Cs2CuAlCl6 (P4/mmm)

This crystal was derived from Cs2CuAlBr6 (P4/mmm; itself made from CsPbBr3 by substitution) by replacing Br by Cl.

How was it computed?
The geometry is from PBE (VASP, 500 eV cutoff) under symmetry constraints. Values from the machine-learned potential PET-OMAD-S follow a separate relaxation.

Computing times, on virtual CPUs of a shared server
Method | k-points | One run
PBE (VASP) | 6×6×3 | 4.4 min on 1 CPU
PET-OMAD-S | n/a | under 1 s on 1 CPU
One run is the wall time to compute the 10-atom cell from scratch, at fixed geometry with those k-points, plus any analysis of its bands, orbitals and charges, which differs between methods.

A machine-learned potential finds that this structure, once disturbed, distorts and gains at least 137 meV per atom. The density of states is a broadened average over interpolated bands, and can be 20% or more from the value at the Fermi level itself.

What does the calculation predict?
Property | Method and value
Formation energy (eV/atom) | PBE gives −1.459, PET-OMAD-S gives −1.500
Volume per atom (Å³) | PBE gives 27.71, PET-OMAD-S gives 24.99
Bulk modulus (GPa) | PET-OMAD-S gives 24
Density of states at E_F (states/eV per atom) | PBE gives 0.11

It has no band gap in PBE.

What is known of its stability?
At 0 K, PET-OMAD-S finds it unstable, with imaginary vibration at the zone centre (down to 102i cm⁻¹).

Where are the atoms?
The crystal is tetragonal (P4/mmm). Its primitive cell in extended XYZ format, in Å:
10
Lattice="4.947 0 0 0 4.947 0 0 0 11.3242" pbc="T T T"
Al 2.474 2.474 5.662
Cu 2.474 2.474 0
Cl 2.474 0 0
Cl 0 2.474 0
Cl 2.474 2.474 7.897
Cl 2.474 0 5.662
Cl 0 2.474 5.662
Cl 2.474 2.474 3.427
Cs 0 0 8.8
Cs 0 0 2.524